Relaxed structures: V2WO8

In V2WO8, a fraction x of the W atoms was replaced by Mo. Every composition used one cell of 22 atoms with 2 of these sites, and the atoms and the lattice relaxed.

V2WO8 (P2), relaxed in r2SCAN (VASP):
{"group": "P2", "cell": {"a": 3.693, "b": 3.972, "c": 9.811, "beta": 100.84}, "sites": [["O", "1a", 0, 0.9288, 0], ["O", "1c", 0.5, 0.4467, 0], ["O", "2e", 0.2091, 0.9591, 0.4181], ["O", "2e", 0.3118, 0.4404, 0.6238], ["O", "2e", 0.4017, 0.9468, 0.8034], ["V", "2e", 0.3113, 0.0369, 0.6229], ["W", "1c", 0.5, 0.0052, 0]]}

V2WO8 (started in P2), relaxed in PBEsol (Quantum ESPRESSO) (doubtful: it relaxed to a cell whose proportions differ from the given one's by over 8%):
{"group": "Cmm2", "cell": {"a": 3.692, "b": 19.224, "c": 3.954}, "sites": [["O", "2a", 0, 0, 0.073], ["O", "2b", 0, 0.5, 0.5525], ["O", "4e", 0, 0.2089, 0.0409], ["O", "4e", 0, 0.3116, 0.5586], ["O", "4e", 0, 0.4014, 0.0526], ["V", "4e", 0, 0.311, 0.9626], ["W", "2b", 0, 0.5, 0.9983]]}

V2WO8 (started in P2), relaxed in LDA (VASP):
{"group": "Cmm2", "cell": {"a": 3.684, "b": 19.187, "c": 3.855}, "sites": [["O", "2a", 0, 0, 0.0745], ["O", "2b", 0, 0.5, 0.5488], ["O", "4e", 0, 0.2088, 0.0419], ["O", "4e", 0, 0.3105, 0.5488], ["O", "4e", 0, 0.4013, 0.0511], ["V", "4e", 0, 0.3107, 0.9686], ["W", "2b", 0, 0.5, 0.0089]]}

V2WO8 (P2), relaxed in LAK (VASP):
{"group": "P2", "cell": {"a": 3.7, "b": 4.027, "c": 9.872, "beta": 100.76}, "sites": [["O", "1a", 0, 0.934, 0], ["O", "1c", 0.5, 0.4483, 0], ["O", "2e", 0.2097, 0.9561, 0.4186], ["O", "2e", 0.3116, 0.4375, 0.6247], ["O", "2e", 0.4023, 0.9451, 0.8046], ["V", "2e", 0.3108, 0.0354, 0.6239], ["W", "1c", 0.5, 0.0164, 0]]}

V4MoWO16 (C2), relaxed in PBEsol (Quantum ESPRESSO) (doubtful: it relaxed to a cell whose proportions differ from the given one's by over 8%):
{"group": "C2", "cell": {"a": 7.344, "b": 7.988, "c": 9.773, "beta": 100.83}, "sites": [["Mo", "2a", 0, 0.2446, 0], ["O", "2a", 0, 0.0287, 0], ["O", "2a", 0, 0.5273, 0], ["O", "4c", 0.049, 0.7782, 0.1967], ["O", "4c", 0.0492, 0.2748, 0.1962], ["O", "4c", 0.0934, 0.0307, 0.3765], ["O", "4c", 0.0944, 0.5307, 0.3749], ["O", "4c", 0.1454, 0.7699, 0.582], ["O", "4c", 0.1456, 0.2711, 0.5821], ["O", "4c", 0.2486, 0.287, 0.9998], ["V", "4c", 0.094, 0.2305, 0.377], ["V", "4c", 0.0945, 0.7305, 0.3774], ["W", "2a", 0, 0.7457, 0]]}

V4MoWO16 (C2), relaxed in LDA (VASP):
{"group": "C2", "cell": {"a": 7.327, "b": 7.735, "c": 9.76, "beta": 100.82}, "sites": [["Mo", "2a", 0, 0.2493, 0], ["O", "2a", 0, 0.0256, 0], ["O", "2a", 0, 0.5239, 0], ["O", "4c", 0.0489, 0.274, 0.1959], ["O", "4c", 0.0493, 0.7777, 0.1968], ["O", "4c", 0.0937, 0.0255, 0.3788], ["O", "4c", 0.0953, 0.5252, 0.3771], ["O", "4c", 0.1455, 0.7708, 0.5823], ["O", "4c", 0.1457, 0.2726, 0.5822], ["O", "4c", 0.2481, 0.2869, 0.0001], ["V", "4c", 0.0939, 0.2346, 0.3773], ["V", "4c", 0.0948, 0.7344, 0.378], ["W", "2a", 0, 0.7506, 0]]}

V4MoWO16 (C2), relaxed in LAK (VASP):
{"group": "C2", "cell": {"a": 7.367, "b": 8.144, "c": 9.865, "beta": 100.85}, "sites": [["Mo", "2a", 0, 0.2405, 0], ["O", "2a", 0, 0.0311, 0], ["O", "2a", 0, 0.5287, 0], ["O", "4c", 0.0486, 0.7791, 0.1951], ["O", "4c", 0.0489, 0.2766, 0.1954], ["O", "4c", 0.0925, 0.0308, 0.3743], ["O", "4c", 0.0928, 0.532, 0.3732], ["O", "4c", 0.1456, 0.2708, 0.5812], ["O", "4c", 0.1457, 0.7703, 0.581], ["O", "4c", 0.249, 0.2863, 0.9999], ["V", "4c", 0.0923, 0.2294, 0.3753], ["V", "4c", 0.0928, 0.7305, 0.3756], ["W", "2a", 0, 0.7408, 0]]}

V2MoO8 (P2), relaxed in r2SCAN (VASP):
{"group": "P2", "cell": {"a": 3.655, "b": 4.073, "c": 9.778, "beta": 100.77}, "sites": [["Mo", "1c", 0.5, 0.0189, 0], ["O", "1a", 0, 0.9247, 0], ["O", "1c", 0.5, 0.4366, 0], ["O", "2e", 0.2092, 0.9607, 0.4182], ["O", "2e", 0.313, 0.4348, 0.6262], ["O", "2e", 0.4022, 0.9458, 0.8044], ["V", "2e", 0.3119, 0.0422, 0.6243]]}

V2MoO8 (started in P2), relaxed in PBEsol (Quantum ESPRESSO) (doubtful: it relaxed to a cell whose proportions differ from the given one's by over 8%):
{"group": "Cmm2", "cell": {"a": 3.653, "b": 19.17, "c": 4.04}, "sites": [["Mo", "2b", 0, 0.5, 0.9836], ["O", "2a", 0, 0, 0.0749], ["O", "2b", 0, 0.5, 0.5606], ["O", "4e", 0, 0.209, 0.0406], ["O", "4e", 0, 0.3127, 0.5642], ["O", "4e", 0, 0.4021, 0.0532], ["V", "4e", 0, 0.3118, 0.9589]]}

V2MoO8 (P2), relaxed in LDA (VASP):
{"group": "P2", "cell": {"a": 3.643, "b": 3.881, "c": 9.748, "beta": 100.76}, "sites": [["Mo", "1c", 0.5, 0.9923, 0], ["O", "1a", 0, 0.074, 0], ["O", "1c", 0.5, 0.5514, 0], ["O", "2e", 0.209, 0.0446, 0.4179], ["O", "2e", 0.3113, 0.5522, 0.6229], ["O", "2e", 0.4023, 0.0521, 0.8047], ["V", "2e", 0.3117, 0.9688, 0.6232]]}
